Relaxed structures: TiCu2Al

In TiCu2Al, one Ti atom in 8 was replaced by Zr, Nb or Hf. All runs used one cell of 32 atoms, in which the atoms and the lattice relaxed.

TiCu2Al (Fm-3m), relaxed in N12 (VASP):
{"group": "Fm-3m", "cell": {"a": 5.992}, "sites": [["Al", "4b", 0, 0, 0.5], ["Cu", "8c", 0.25, 0.25, 0.25], ["Ti", "4a", 0, 0, 0]]}

TiCu2Al (Fm-3m), relaxed in r2SCAN+SOC (our DFT code):
{"group": "Fm-3m", "cell": {"a": 5.981}, "sites": [["Al", "4b", 0, 0, 0.5], ["Cu", "8c", 0.25, 0.25, 0.25], ["Ti", "4a", 0, 0, 0]]}

TiCu2Al (Fm-3m), relaxed in HSE12s (our DFT code):
{"group": "Fm-3m", "cell": {"a": 6.009}, "sites": [["Al", "4b", 0, 0, 0.5], ["Cu", "8c", 0.25, 0.25, 0.25], ["Ti", "4a", 0, 0, 0]]}

Zr substituting for Ti in TiCu2Al (Fm-3m), 1 in 8, relaxed in r2SCAN (our DFT code):
{"group": "Fm-3m", "cell": {"a": 12.022}, "sites": [["Al", "8c", 0.25, 0.25, 0.25], ["Al", "24e", 0, 0, 0.2519], ["Cu", "32f", 0.1251, 0.1251, 0.3749], ["Cu", "32f", 0.1289, 0.1289, 0.1289], ["Ti", "4b", 0, 0, 0.5], ["Ti", "24d", 0, 0.25, 0.25], ["Zr", "4a", 0, 0, 0]]}

Zr substituting for Ti in TiCu2Al (Fm-3m), 1 in 8, relaxed in PBEsol (GPAW):
{"group": "Fm-3m", "cell": {"a": 11.993}, "sites": [["Al", "8c", 0.25, 0.25, 0.25], ["Al", "24e", 0, 0, 0.2517], ["Cu", "32f", 0.1251, 0.1251, 0.3749], ["Cu", "32f", 0.1286, 0.1286, 0.1286], ["Ti", "4b", 0, 0, 0.5], ["Ti", "24d", 0, 0.25, 0.25], ["Zr", "4a", 0, 0, 0]]}

Zr substituting for Ti in TiCu2Al (Fm-3m), 1 in 8, relaxed in N12 (VASP):
{"group": "Fm-3m", "cell": {"a": 12.041}, "sites": [["Al", "8c", 0.25, 0.25, 0.25], ["Al", "24e", 0, 0, 0.2519], ["Cu", "32f", 0.1248, 0.1248, 0.3752], ["Cu", "32f", 0.1286, 0.1286, 0.1286], ["Ti", "4b", 0, 0, 0.5], ["Ti", "24d", 0, 0.25, 0.25], ["Zr", "4a", 0, 0, 0]]}

Zr substituting for Ti in TiCu2Al (Fm-3m), 1 in 8, relaxed in LDA (our DFT code):
{"group": "Fm-3m", "cell": {"a": 11.844}, "sites": [["Al", "8c", 0.25, 0.25, 0.25], ["Al", "24e", 0, 0, 0.2519], ["Cu", "32f", 0.1252, 0.1252, 0.3748], ["Cu", "32f", 0.129, 0.129, 0.129], ["Ti", "4b", 0, 0, 0.5], ["Ti", "24d", 0, 0.25, 0.25], ["Zr", "4a", 0, 0, 0]]}

Zr substituting for Ti in TiCu2Al (Fm-3m), 1 in 8, relaxed in r2SCAN+SOC (our DFT code):
{"group": "Fm-3m", "cell": {"a": 12.022}, "sites": [["Al", "8c", 0.25, 0.25, 0.25], ["Al", "24e", 0, 0, 0.2519], ["Cu", "32f", 0.1252, 0.1252, 0.3748], ["Cu", "32f", 0.1289, 0.1289, 0.1289], ["Ti", "4b", 0, 0, 0.5], ["Ti", "24d", 0, 0.25, 0.25], ["Zr", "4a", 0, 0, 0]]}

Zr substituting for Ti in TiCu2Al (Fm-3m), 1 in 8, relaxed in HSE12s (our DFT code):
{"group": "Fm-3m", "cell": {"a": 12.078}, "sites": [["Al", "8c", 0.25, 0.25, 0.25], ["Al", "24e", 0, 0, 0.2517], ["Cu", "32f", 0.125, 0.125, 0.375], ["Cu", "32f", 0.1289, 0.1289, 0.1289], ["Ti", "4b", 0, 0, 0.5], ["Ti", "24d", 0, 0.25, 0.25], ["Zr", "4a", 0, 0, 0]]}

Zr substituting for Ti in TiCu2Al (Fm-3m), 1 in 8, relaxed in HSE06 (our DFT code):
{"group": "Fm-3m", "cell": {"a": 12.071}, "sites": [["Al", "8c", 0.25, 0.25, 0.25], ["Al", "24e", 0, 0, 0.2517], ["Cu", "32f", 0.1251, 0.1251, 0.3749], ["Cu", "32f", 0.1289, 0.1289, 0.1289], ["Ti", "4b", 0, 0, 0.5], ["Ti", "24d", 0, 0.25, 0.25], ["Zr", "4a", 0, 0, 0]]}

Nb substituting for Ti in TiCu2Al (Fm-3m), 1 in 8, relaxed in r2SCAN (our DFT code):
{"group": "Fm-3m", "cell": {"a": 11.984}, "sites": [["Al", "8c", 0.25, 0.25, 0.25], ["Al", "24e", 0, 0, 0.25], ["Cu", "32f", 0.1248, 0.1248, 0.3752], ["Cu", "32f", 0.1273, 0.1273, 0.1273], ["Nb", "4a", 0, 0, 0], ["Ti", "4b", 0, 0, 0.5], ["Ti", "24d", 0, 0.25, 0.25]]}

Nb substituting for Ti in TiCu2Al (Fm-3m), 1 in 8, relaxed in PBEsol (GPAW):
{"group": "Fm-3m", "cell": {"a": 11.957}, "sites": [["Al", "8c", 0.25, 0.25, 0.25], ["Al", "24e", 0, 0, 0.2498], ["Cu", "32f", 0.1248, 0.1248, 0.3752], ["Cu", "32f", 0.1271, 0.1271, 0.1271], ["Nb", "4a", 0, 0, 0], ["Ti", "4b", 0, 0, 0.5], ["Ti", "24d", 0, 0.25, 0.25]]}

Nb substituting for Ti in TiCu2Al (Fm-3m), 1 in 8, relaxed in N12 (VASP):
{"group": "Fm-3m", "cell": {"a": 11.991}, "sites": [["Al", "8c", 0.25, 0.25, 0.25], ["Al", "24e", 0, 0, 0.2502], ["Cu", "32f", 0.1248, 0.1248, 0.3752], ["Cu", "32f", 0.1261, 0.1261, 0.1261], ["Nb", "4a", 0, 0, 0], ["Ti", "4b", 0, 0, 0.5], ["Ti", "24d", 0, 0.25, 0.25]]}

Nb substituting for Ti in TiCu2Al (Fm-3m), 1 in 8, relaxed in LDA (our DFT code):
{"group": "Fm-3m", "cell": {"a": 11.809}, "sites": [["Al", "8c", 0.25, 0.25, 0.25], ["Al", "24e", 0, 0, 0.2499], ["Cu", "32f", 0.1248, 0.1248, 0.3752], ["Cu", "32f", 0.1275, 0.1275, 0.1275], ["Nb", "4a", 0, 0, 0], ["Ti", "4b", 0, 0, 0.5], ["Ti", "24d", 0, 0.25, 0.25]]}

Nb substituting for Ti in TiCu2Al (Fm-3m), 1 in 8, relaxed in r2SCAN+SOC (our DFT code):
{"group": "Fm-3m", "cell": {"a": 11.984}, "sites": [["Al", "8c", 0.25, 0.25, 0.25], ["Al", "24e", 0, 0, 0.25], ["Cu", "32f", 0.1248, 0.1248, 0.3752], ["Cu", "32f", 0.1273, 0.1273, 0.1273], ["Nb", "4a", 0, 0, 0], ["Ti", "4b", 0, 0, 0.5], ["Ti", "24d", 0, 0.25, 0.25]]}

Nb substituting for Ti in TiCu2Al (Fm-3m), 1 in 8, relaxed in HSE12s (our DFT code):
{"group": "Fm-3m", "cell": {"a": 12.035}, "sites": [["Al", "8c", 0.25, 0.25, 0.25], ["Al", "24e", 0, 0, 0.2494], ["Cu", "32f", 0.1248, 0.1248, 0.3752], ["Cu", "32f", 0.1273, 0.1273, 0.1273], ["Nb", "4a", 0, 0, 0], ["Ti", "4b", 0, 0, 0.5], ["Ti", "24d", 0, 0.25, 0.25]]}

Nb substituting for Ti in TiCu2Al (Fm-3m), 1 in 8, relaxed in HSE06 (our DFT code):
{"group": "Fm-3m", "cell": {"a": 12.03}, "sites": [["Al", "8c", 0.25, 0.25, 0.25], ["Al", "24e", 0, 0, 0.2496], ["Cu", "32f", 0.1248, 0.1248, 0.3752], ["Cu", "32f", 0.1273, 0.1273, 0.1273], ["Nb", "4a", 0, 0, 0], ["Ti", "4b", 0, 0, 0.5], ["Ti", "24d", 0, 0.25, 0.25]]}

Hf substituting for Ti in TiCu2Al (Fm-3m), 1 in 8, relaxed in r2SCAN (our DFT code):
{"group": "Fm-3m", "cell": {"a": 12.01}, "sites": [["Al", "8c", 0.25, 0.25, 0.25], ["Al", "24e", 0, 0, 0.2515], ["Cu", "32f", 0.1252, 0.1252, 0.3748], ["Cu", "32f", 0.1279, 0.1279, 0.1279], ["Hf", "4a", 0, 0, 0], ["Ti", "4b", 0, 0, 0.5], ["Ti", "24d", 0, 0.25, 0.25]]}

Hf substituting for Ti in TiCu2Al (Fm-3m), 1 in 8, relaxed in PBEsol (GPAW):
{"group": "Fm-3m", "cell": {"a": 11.986}, "sites": [["Al", "8c", 0.25, 0.25, 0.25], ["Al", "24e", 0, 0, 0.2515], ["Cu", "32f", 0.1252, 0.1252, 0.3748], ["Cu", "32f", 0.1278, 0.1278, 0.1278], ["Hf", "4a", 0, 0, 0], ["Ti", "4b", 0, 0, 0.5], ["Ti", "24d", 0, 0.25, 0.25]]}

Hf substituting for Ti in TiCu2Al (Fm-3m), 1 in 8, relaxed in N12 (VASP):
{"group": "Fm-3m", "cell": {"a": 12.017}, "sites": [["Al", "8c", 0.25, 0.25, 0.25], ["Al", "24e", 0, 0, 0.2517], ["Cu", "32f", 0.1251, 0.1251, 0.3749], ["Cu", "32f", 0.1266, 0.1266, 0.1266], ["Hf", "4a", 0, 0, 0], ["Ti", "4b", 0, 0, 0.5], ["Ti", "24d", 0, 0.25, 0.25]]}

Hf substituting for Ti in TiCu2Al (Fm-3m), 1 in 8, relaxed in LDA (our DFT code):
{"group": "Fm-3m", "cell": {"a": 11.834}, "sites": [["Al", "8c", 0.25, 0.25, 0.25], ["Al", "24e", 0, 0, 0.2517], ["Cu", "32f", 0.1252, 0.1252, 0.3748], ["Cu", "32f", 0.1279, 0.1279, 0.1279], ["Hf", "4a", 0, 0, 0], ["Ti", "4b", 0, 0, 0.5], ["Ti", "24d", 0, 0.25, 0.25]]}

Hf substituting for Ti in TiCu2Al (Fm-3m), 1 in 8, relaxed in r2SCAN+SOC (our DFT code):
{"group": "Fm-3m", "cell": {"a": 12.01}, "sites": [["Al", "8c", 0.25, 0.25, 0.25], ["Al", "24e", 0, 0, 0.2515], ["Cu", "32f", 0.1252, 0.1252, 0.3748], ["Cu", "32f", 0.1278, 0.1278, 0.1278], ["Hf", "4a", 0, 0, 0], ["Ti", "4b", 0, 0, 0.5], ["Ti", "24d", 0, 0.25, 0.25]]}

Hf substituting for Ti in TiCu2Al (Fm-3m), 1 in 8, relaxed in HSE12s (our DFT code):
{"group": "Fm-3m", "cell": {"a": 12.07}, "sites": [["Al", "8c", 0.25, 0.25, 0.25], ["Al", "24e", 0, 0, 0.2514], ["Cu", "32f", 0.125, 0.125, 0.375], ["Cu", "32f", 0.1282, 0.1282, 0.1282], ["Hf", "4a", 0, 0, 0], ["Ti", "4b", 0, 0, 0.5], ["Ti", "24d", 0, 0.25, 0.25]]}

Hf substituting for Ti in TiCu2Al (Fm-3m), 1 in 8, relaxed in HSE06 (our DFT code):
{"group": "Fm-3m", "cell": {"a": 12.063}, "sites": [["Al", "8c", 0.25, 0.25, 0.25], ["Al", "24e", 0, 0, 0.2515], ["Cu", "32f", 0.1251, 0.1251, 0.3749], ["Cu", "32f", 0.1281, 0.1281, 0.1281], ["Hf", "4a", 0, 0, 0], ["Ti", "4b", 0, 0, 0.5], ["Ti", "24d", 0, 0.25, 0.25]]}
